Relaxed structures: HfZrN2

One point defect at a time was put into HfZrN2: N vacancy; Zr vacancy; Hf vacancy. The perfect cell has 36 atoms. Its lattice was held, and the atoms relaxed.

A neutral N vacancy in HfZrN2 (P-6m2), 36-atom cell, relaxed in r2SCAN (VASP):
{"group": "R3m", "cell": {"a": 9.48, "c": 16.362}, "sites": [["Hf", "9b", 0.1073, 0.5537, 0.4714], ["Hf", "9b", 0.1102, 0.5551, 0.1398], ["Hf", "9b", 0.1107, 0.5554, 0.8047], ["N", "3a", 0, 0, 0.0533], ["N", "3a", 0, 0, 0.2195], ["N", "3a", 0, 0, 0.3906], ["N", "3a", 0, 0, 0.5548], ["N", "3a", 0, 0, 0.7295], ["N", "18c", 0.0005, 0.3335, 0.0573], ["N", "18c", 0.0024, 0.3334, 0.2206], ["Zr", "9b", 0.2205, 0.441, 0.639], ["Zr", "9b", 0.2218, 0.4436, 0.9714], ["Zr", "9b", 0.222, 0.4441, 0.3064]]}

A neutral Zr vacancy in HfZrN2 (P-6m2), 36-atom cell, relaxed in r2SCAN (VASP):
{"group": "R3m", "cell": {"a": 9.48, "c": 16.362}, "sites": [["Hf", "9b", 0.216, 0.108, 0.0298], ["Hf", "9b", 0.2161, 0.108, 0.3581], ["Hf", "9b", 0.2188, 0.1094, 0.6959], ["N", "9b", 0.0999, 0.55, 0.9486], ["N", "9b", 0.1005, 0.5503, 0.773], ["N", "9b", 0.1056, 0.5528, 0.611], ["N", "9b", 0.1061, 0.5531, 0.444], ["N", "9b", 0.1081, 0.554, 0.1103], ["N", "9b", 0.1101, 0.555, 0.2801], ["Zr", "3a", 0, 0, 0.5266], ["Zr", "3a", 0, 0, 0.8622], ["Zr", "18c", 0.002, 0.3403, 0.8607]]}

A neutral Hf vacancy in HfZrN2 (P-6m2), 36-atom cell, relaxed in r2SCAN (VASP):
{"group": "R3m", "cell": {"a": 9.48, "c": 16.362}, "sites": [["Hf", "3a", 0, 0, 0.5819], ["Hf", "3a", 0, 0, 0.9178], ["Hf", "18c", 0.0068, 0.3352, 0.917], ["N", "9b", 0.2151, 0.4302, 0.8324], ["N", "9b", 0.2153, 0.4307, 0.0018], ["N", "9b", 0.2201, 0.4401, 0.1695], ["N", "9b", 0.2202, 0.4403, 0.3303], ["N", "9b", 0.2214, 0.4428, 0.6648], ["N", "9b", 0.2221, 0.4443, 0.501], ["Zr", "9b", 0.1081, 0.2161, 0.0867], ["Zr", "9b", 0.1084, 0.2167, 0.4144], ["Zr", "9b", 0.1094, 0.2188, 0.7485]]}
